TiPSe3 (R-3)

The starting structure is that of MnPSe3 (R-3), with Mn replaced by Ti.

Structure relaxed by PBE+D3(BJ) in the program VASP. Also run on that structure: r2SCAN (VASP) and LDA (Quantum ESPRESSO).

Computing times, on virtual CPUs of a shared server
Method | k-points | One run
PBE+D3(BJ) (VASP) | 6×6×6 | not given
LDA (Quantum ESPRESSO) | 6×6×6 | 9.2 min on 6 CPUs
r2SCAN (VASP) | 6×6×6 | not given
One run is the wall time to compute the 10-atom cell from scratch, at fixed geometry with those k-points, plus any analysis of its bands, orbitals and charges, which differs between methods.

A machine-learned potential finds that this structure, once disturbed, distorts and gains at least 22 meV per atom. The density of states is a broadened average over interpolated bands, and can be 20% or more from the value at the Fermi level itself. The formation energy's elemental references include orthorhombic P. Bulk TiPSe3 was computed with parallel spins. At its relaxed geometry under PBE+D3(BJ), one antiparallel start ends about 30 meV per magnetic atom higher, and no other order was tried.

The crystal is trigonal (R-3). Its primitive cell in fractional coordinates:
a, b, c = 7.21, 7.21, 7.21 Å; α, β, γ = 51.4°, 51.4°, 51.4°
P 0.5594 0.5594 0.5594
P 0.4406 0.4406 0.4406
Ti 0.8333 0.8333 0.8333
Ti 0.1667 0.1667 0.1667
Se 0.4115 0.7658 0.0594
Se 0.0594 0.4115 0.7658
Se 0.7658 0.0594 0.4115
Se 0.5885 0.2342 0.9406
Se 0.9406 0.5885 0.2342
Se 0.2342 0.9406 0.5885

Property | Method and value
Formation energy (eV/atom) | PBE+D3(BJ) gives −0.541
Spin moment per atom (μB) | PBE+D3(BJ) gives 0.19, r2SCAN gives 0.21, LDA gives 0.00
Volume per atom (Å³) | PBE+D3(BJ) gives 21.14
Density of states at E_F (states/eV per atom) | PBE+D3(BJ) gives 0.46, r2SCAN gives 0.30, LDA gives 0.79

It has no band gap in PBE+D3(BJ), and the states at the Fermi level are mainly Ti d.